Relaxed structures: MgS2O7

In MgS2O7, every Mg atom was replaced by Co, Ni or Cd. Each began in the structure of MgS2O7, and the atoms and the lattice relaxed within its symmetry.

MgS2O7 (P-1), relaxed in PBEsol (VASP):
{"group": "P-1", "cell": {"a": 4.925, "b": 6.952, "c": 8.294, "alpha": 92.07, "beta": 94.74, "gamma": 105.26}, "sites": [["Mg", "1a", 0, 0, 0], ["Mg", "1h", 0.5, 0.5, 0.5], ["O", "2i", 0.0862, 0.8023, 0.1614], ["O", "2i", 0.1658, 0.8667, 0.8203], ["O", "2i", 0.1759, 0.318, 0.61], ["O", "2i", 0.2171, 0.5514, 0.3213], ["O", "2i", 0.2211, 0.5279, 0.8636], ["O", "2i", 0.39, 0.1889, 0.0682], ["O", "2i", 0.4431, 0.7296, 0.6446], ["S", "2i", 0.0059, 0.3599, 0.7349], ["S", "2i", 0.3725, 0.7535, 0.8093]]}

CdS2O7 (P-1), held on the lattice of MgS2O7, relaxed in PBEsol (VASP):
{"group": "P-1", "cell": {"a": 4.924, "b": 6.953, "c": 8.294, "alpha": 92.09, "beta": 94.73, "gamma": 105.29}, "sites": [["Cd", "1a", 0, 0, 0], ["Cd", "1h", 0.5, 0.5, 0.5], ["O", "2i", 0.1215, 0.5426, 0.3607], ["O", "2i", 0.1281, 0.8217, 0.8084], ["O", "2i", 0.1413, 0.807, 0.177], ["O", "2i", 0.227, 0.2643, 0.6395], ["O", "2i", 0.2339, 0.5011, 0.8695], ["O", "2i", 0.4464, 0.1967, 0.0237], ["O", "2i", 0.4903, 0.2607, 0.3164], ["S", "2i", 0.0322, 0.3404, 0.7298], ["S", "2i", 0.3664, 0.7359, 0.8298]]}
